Relaxed structures: Sc3Ga2AlN6

Hydrostatic pressure was applied to Sc3Ga2AlN6. The atoms and the lattice relaxed at each pressure.

Sc3Ga2AlN6 (Cm), at 4 GPa, relaxed in r2SCAN:
{"group": "Cm", "cell": {"a": 11.261, "b": 3.354, "c": 7.667, "beta": 96.07}, "sites": [["Al", "2a", 0.4491, 0, 0.8935], ["Ga", "2a", 0.0579, 0, 0.6147], ["Ga", "2a", 0.2219, 0.5, 0.9485], ["N", "2a", 0.0859, 0.5, 0.753], ["N", "2a", 0.1983, 0, 0.4683], ["N", "2a", 0.2249, 0, 0.0744], ["N", "2a", 0.3714, 0.5, 0.8314], ["N", "2a", 0.4243, 0.5, 0.4339], ["N", "2a", 0.4982, 0, 0.13], ["Sc", "2a", 0.0826, 0, 0.2288], ["Sc", "2a", 0.275, 0.5, 0.5857], ["Sc", "2a", 0.3607, 0, 0.2878]]}

Sc3Ga2AlN6 (Cm), at 4 GPa, relaxed in PBE:
{"group": "Cm", "cell": {"a": 11.369, "b": 3.373, "c": 7.718, "beta": 96.58}, "sites": [["Al", "2a", 0.4484, 0, 0.894], ["Ga", "2a", 0.0581, 0, 0.6147], ["Ga", "2a", 0.2217, 0.5, 0.9479], ["N", "2a", 0.0839, 0.5, 0.7541], ["N", "2a", 0.1981, 0, 0.4689], ["N", "2a", 0.225, 0, 0.0761], ["N", "2a", 0.3704, 0.5, 0.8313], ["N", "2a", 0.4231, 0.5, 0.4331], ["N", "2a", 0.4986, 0, 0.1315], ["Sc", "2a", 0.084, 0, 0.2284], ["Sc", "2a", 0.2764, 0.5, 0.5834], ["Sc", "2a", 0.3622, 0, 0.2866]]}

Sc3Ga2AlN6 (Cm), at 8 GPa, relaxed in r2SCAN:
{"group": "Cm", "cell": {"a": 11.139, "b": 3.336, "c": 7.612, "beta": 95.45}, "sites": [["Al", "2a", 0.4492, 0, 0.8935], ["Ga", "2a", 0.0567, 0, 0.6153], ["Ga", "2a", 0.2217, 0.5, 0.9494], ["N", "2a", 0.0875, 0.5, 0.7522], ["N", "2a", 0.1988, 0, 0.4671], ["N", "2a", 0.2257, 0, 0.0737], ["N", "2a", 0.3728, 0.5, 0.8302], ["N", "2a", 0.4247, 0.5, 0.4334], ["N", "2a", 0.4986, 0, 0.1293], ["Sc", "2a", 0.0816, 0, 0.2298], ["Sc", "2a", 0.2734, 0.5, 0.5874], ["Sc", "2a", 0.3593, 0, 0.2887]]}

Sc3Ga2AlN6 (Cm), at 8 GPa, relaxed in PBE:
{"group": "Cm", "cell": {"a": 11.213, "b": 3.355, "c": 7.654, "beta": 95.67}, "sites": [["Al", "2a", 0.4488, 0, 0.8941], ["Ga", "2a", 0.0566, 0, 0.6151], ["Ga", "2a", 0.2216, 0.5, 0.9493], ["N", "2a", 0.0865, 0.5, 0.7527], ["N", "2a", 0.1992, 0, 0.4668], ["N", "2a", 0.2258, 0, 0.0751], ["N", "2a", 0.3725, 0.5, 0.8298], ["N", "2a", 0.4238, 0.5, 0.4325], ["N", "2a", 0.4989, 0, 0.1306], ["Sc", "2a", 0.0823, 0, 0.2298], ["Sc", "2a", 0.2741, 0.5, 0.586], ["Sc", "2a", 0.36, 0, 0.2883]]}

Sc3Ga2AlN6 (Cm), at 12 GPa, relaxed in r2SCAN:
{"group": "Cm", "cell": {"a": 11.034, "b": 3.319, "c": 7.561, "beta": 94.9}, "sites": [["Al", "2a", 0.4487, 0, 0.8938], ["Ga", "2a", 0.0554, 0, 0.6161], ["Ga", "2a", 0.221, 0.5, 0.9499], ["N", "2a", 0.0884, 0.5, 0.7518], ["N", "2a", 0.1991, 0, 0.4663], ["N", "2a", 0.227, 0, 0.0731], ["N", "2a", 0.3737, 0.5, 0.829], ["N", "2a", 0.4251, 0.5, 0.4328], ["N", "2a", 0.4996, 0, 0.1285], ["Sc", "2a", 0.0814, 0, 0.2308], ["Sc", "2a", 0.2721, 0.5, 0.5886], ["Sc", "2a", 0.3586, 0, 0.2892]]}

Sc3Ga2AlN6 (Cm), at 12 GPa, relaxed in PBE:
{"group": "Cm", "cell": {"a": 11.091, "b": 3.338, "c": 7.598, "beta": 94.97}, "sites": [["Al", "2a", 0.4483, 0, 0.8944], ["Ga", "2a", 0.0549, 0, 0.6159], ["Ga", "2a", 0.2208, 0.5, 0.95], ["N", "2a", 0.0001, 0.5, 0.1297], ["N", "2a", 0.0878, 0.5, 0.752], ["N", "2a", 0.1996, 0, 0.4658], ["N", "2a", 0.2273, 0, 0.0743], ["N", "2a", 0.3737, 0.5, 0.8284], ["N", "2a", 0.4243, 0.5, 0.4318], ["Sc", "2a", 0.0818, 0, 0.2309], ["Sc", "2a", 0.2723, 0.5, 0.5877], ["Sc", "2a", 0.359, 0, 0.2891]]}

Sc3Ga2AlN6 (Cm), at 16 GPa, relaxed in r2SCAN:
{"group": "Cm", "cell": {"a": 10.927, "b": 3.306, "c": 7.509, "beta": 94.21}, "sites": [["Al", "2a", 0.4469, 0, 0.8946], ["Ga", "2a", 0.0535, 0, 0.6176], ["Ga", "2a", 0.2191, 0.5, 0.9505], ["N", "2a", 0.002, 0.5, 0.1273], ["N", "2a", 0.0886, 0.5, 0.7517], ["N", "2a", 0.1994, 0, 0.4658], ["N", "2a", 0.2296, 0, 0.0722], ["N", "2a", 0.3742, 0.5, 0.8275], ["N", "2a", 0.4256, 0.5, 0.4319], ["Sc", "2a", 0.0819, 0, 0.2317], ["Sc", "2a", 0.2705, 0.5, 0.5896], ["Sc", "2a", 0.3586, 0, 0.2896]]}

Sc3Ga2AlN6 (Cm), at 16 GPa, relaxed in PBE:
{"group": "Cm", "cell": {"a": 10.962, "b": 3.327, "c": 7.538, "beta": 94.03}, "sites": [["Al", "2a", 0.4457, 0, 0.8957], ["Ga", "2a", 0.0523, 0, 0.6178], ["Ga", "2a", 0.2181, 0.5, 0.9509], ["N", "2a", 0.0033, 0.5, 0.128], ["N", "2a", 0.088, 0.5, 0.7516], ["N", "2a", 0.2001, 0, 0.4652], ["N", "2a", 0.2311, 0, 0.0731], ["N", "2a", 0.3741, 0.5, 0.8265], ["N", "2a", 0.4251, 0.5, 0.4304], ["Sc", "2a", 0.0827, 0, 0.2321], ["Sc", "2a", 0.2702, 0.5, 0.589], ["Sc", "2a", 0.3593, 0, 0.2897]]}
